Relaxed structures: Pd7CuP2

In Pd7CuP2, one Pd atom in 21 (12-fold site) was replaced by Fe or Au. All runs used one cell of 30 atoms, in which the atoms and the lattice relaxed.

Pd7CuP2 (Fmmm), relaxed in r2SCAN:
{"group": "Fmmm", "cell": {"a": 5.545, "b": 5.547, "c": 19.207}, "sites": [["Cu", "4b", 0, 0, 0.5], ["P", "8i", 0, 0, 0.1696], ["Pd", "4a", 0, 0, 0], ["Pd", "8f", 0.25, 0.25, 0.25], ["Pd", "16j", 0.25, 0.25, 0.1017]]}

Pd7CuP2 (started in Fmmm), relaxed in PBEsol (doubtful: it relaxed to a cell whose proportions differ from the given one's by over 8%):
{"group": "I4/mmm", "cell": {"a": 3.895, "c": 19.044}, "sites": [["Cu", "2b", 0, 0, 0.5], ["P", "4e", 0, 0, 0.17], ["Pd", "2a", 0, 0, 0], ["Pd", "4d", 0, 0.5, 0.25], ["Pd", "8g", 0, 0.5, 0.1017]]}

Fe substituting for Pd (12-fold site) in Pd7CuP2 (Fmmm), 1 in 21, spin-polarized, relaxed in r2SCAN:
{"group": "Fmmm", "cell": {"a": 5.554, "b": 16.679, "c": 19.069}, "sites": [["Cu", "4b", 0, 0, 0.5], ["Cu", "8h", 0, 0.1671, 0], ["Fe", "4a", 0, 0, 0], ["P", "8i", 0, 0, 0.1694], ["P", "16m", 0, 0.1668, 0.3303], ["Pd", "8f", 0.25, 0.25, 0.25], ["Pd", "8h", 0, 0.1677, 0.5], ["Pd", "16j", 0.25, 0.25, 0.102], ["Pd", "16k", 0.25, 0.0833, 0.25], ["Pd", "32p", 0.2485, 0.0824, 0.0995]]}

Fe substituting for Pd (12-fold site) in Pd7CuP2 (Fmmm), 1 in 21, spin-polarized, relaxed in PBEsol (doubtful: it relaxed to a cell whose proportions differ from the given one's by over 8%):
{"group": "Fmmm", "cell": {"a": 5.513, "b": 16.543, "c": 18.928}, "sites": [["Cu", "4b", 0, 0, 0.5], ["Cu", "8h", 0, 0.1666, 0], ["Fe", "4a", 0, 0, 0], ["P", "8i", 0, 0, 0.1697], ["P", "16m", 0, 0.1665, 0.3299], ["Pd", "8f", 0.25, 0.25, 0.25], ["Pd", "8h", 0, 0.1681, 0.5], ["Pd", "16j", 0.25, 0.25, 0.1021], ["Pd", "16k", 0.25, 0.0833, 0.25], ["Pd", "32p", 0.2486, 0.0824, 0.0993]]}

Au substituting for Pd (12-fold site) in Pd7CuP2 (Fmmm), 1 in 21, relaxed in r2SCAN:
{"group": "Fmmm", "cell": {"a": 5.547, "b": 16.652, "c": 19.308}, "sites": [["Au", "4a", 0, 0, 0], ["Cu", "4b", 0, 0, 0.5], ["Cu", "8h", 0, 0.1683, 0], ["P", "8i", 0, 0, 0.1717], ["P", "16m", 0, 0.1675, 0.3306], ["Pd", "8f", 0.25, 0.25, 0.25], ["Pd", "8h", 0, 0.1655, 0.5], ["Pd", "16j", 0.25, 0.25, 0.1013], ["Pd", "16k", 0.25, 0.0836, 0.25], ["Pd", "32p", 0.2499, 0.0834, 0.103]]}

Au substituting for Pd (12-fold site) in Pd7CuP2 (Fmmm), 1 in 21, relaxed in PBEsol (doubtful: it relaxed to a cell whose proportions differ from the given one's by over 8%):
{"group": "Fmmm", "cell": {"a": 5.509, "b": 16.539, "c": 19.138}, "sites": [["Au", "4a", 0, 0, 0], ["Cu", "4b", 0, 0, 0.5], ["Cu", "8h", 0, 0.1681, 0], ["P", "8i", 0, 0, 0.1717], ["P", "16m", 0, 0.1674, 0.3301], ["Pd", "8f", 0.25, 0.25, 0.25], ["Pd", "8h", 0, 0.1656, 0.5], ["Pd", "16j", 0.25, 0.25, 0.1013], ["Pd", "16k", 0.25, 0.0836, 0.25], ["Pd", "32p", 0.25, 0.0834, 0.3972]]}
